Trigonal NbZr2CN2 from first principles

NbZr2CN2 was modelled from HfZr2CN2 (P3m1; itself made from ZrN by substitution) by replacing Hf by Nb.

We optimised the atoms and lattice with plane-wave PBE in VASP, keeping the symmetry. For comparison we relaxed it with the machine-learned potential PET-OMat-S.

Computing times, on virtual CPUs of a shared server
Method | k-points | One run
PBE (VASP) | 14×14×5 | 3.8 min on 1 CPU
r2SCAN (VASP) | 14×14×5 | 3.7 min on 2 CPUs
PET-OMat-S | n/a | 1 s on 1 CPU
One run is the wall time to compute the 6-atom cell from scratch, at fixed geometry with those k-points, plus any analysis of its bands, orbitals and charges, which differs between methods.

The formation energy's elemental references include diamond-cubic C. The plasma energy is the unscreened one, from the bands' slopes on the Fermi surface, which was sampled on a fine grid of its own, and not on the k-mesh. It is not the plasmon's energy, which is shifted by transitions between bands. Among metals that have been measured, Drude fits to optical data mostly come within 10% of such values for simple and noble metals. They are up to about 40% lower for transition metals and their compounds, and lower still for strongly correlated ones. The mean over directions is a root mean square. The product ρλ of resistivity and mean free path follows from the Fermi surface alone, which was sampled on a fine grid of its own, and not on the k-mesh. It assumes one mean free path λ for all electrons, and gives neither ρ nor λ by itself. The smaller it is, the less resistivity a thin film's or wire's surfaces add. As a guide to real films it is rough: among metals that have been measured, fits to resistivity against thickness match it for some, and are larger for most, at times tenfold. The mean over directions is a harmonic one.

Trigonal, P3m1 (No. 156), with a = 3.235 Å, c = 7.883 Å
C 1b (1/3, 2/3, 0.324)
N 1a (0, 0, 0.002), 1c (2/3, 1/3, 0.672)
Zr 1b (1/3, 2/3, 0.840), 1a (0, 0, 0.493)
Nb 1c (2/3, 1/3, 0.169)

At 0 K, PET-OMat-S finds no imaginary vibration in a supercell of 24 atoms.

Property | PBE | PET-OMat-S
Formation energy (eV/atom) | −1.335 | −1.346
Volume per atom (Å³) | 11.91 | 11.98
Drude plasma energy (mean over directions), in eV | 6.27 | n/a
Resistivity times mean free path, ρλ (mean over directions), in 10⁻¹⁶ Ω m² | 9.7 | n/a

It has no band gap in PBE, and the states at the Fermi level are mainly Zr d and Nb d.